Tetragonal Tl2Se5 from first principles

This crystal was modelled from In2Se5 (I4/m) by replacing In by Tl.

r2SCAN: meta-GGA DFT (VASP), gave the structure
HSE06: hybrid DFT (VASP), at the r2SCAN geometry
PBEsol: plane-wave DFT (VASP), relaxed for itself

Computing times, on virtual CPUs of a shared Intel Xeon server
Method | k-points | One run
r2SCAN (VASP) | 5×5×5 | not given
PBEsol (VASP) | 5×5×5 | not given
MS2 (GPAW) | 5×5×5 | 6.3 min on 2 CPUs
MS-PBEl (VASP) | 5×5×5 | not given
DD-r2SCANH (VASP) | 3×3×3 | not given
HSE06 (VASP) | 3×3×3 | not given
One run is the wall time to compute the 7-atom cell from scratch, at fixed geometry with those k-points, plus any analysis of its bands, orbitals and charges, which differs between methods. One run of DD-r2SCANH (VASP) leaves out the run for its permittivity.

Spin-orbit coupling is left out of the properties listed below, though the crystal holds Tl. The thermal expansion is from quasi-harmonic theory to first order, for the perfect crystal. Against 74 measured crystals, r2SCAN's mean coefficient was typically 10% off, and one time in ten 30% or more. PBEsol's was no worse, at 9% and 21%. The phonons were computed in supercells, with k-meshes of their own.

The crystal is tetragonal, I4/m (No. 87), with a = 7.514 Å, c = 7.261 Å. Its sites are Se 2a (0, 0, 0), 8h (0.182, 0.304, 0); Tl 4d (0, 1/2, 1/4).

At 0 K, r2SCAN finds no imaginary vibration at the zone centre, though the machine-learned potential PET-OMAD-S finds a vibration that is very soft or unstable.

Property | Method and value
Band gap (eV) | r2SCAN gives 1.04, HSE06 gives 1.46, PBEsol gives 0.62
Formation energy (eV/atom) | r2SCAN gives −0.118, PBEsol gives −0.064
Volume per atom (Å³) | r2SCAN gives 29.28, PBEsol gives 27.71
Mean linear thermal expansion coefficient at 300 K (10⁻⁶/K) | r2SCAN gives 16.0, PBEsol gives 11.4

In r2SCAN the gap is indirect; the valence edge is mainly Se p; the conduction edge is mainly Se p and Tl s. MS-PBEl in the program VASP disagrees on the volume per atom, giving 31.58 Å³.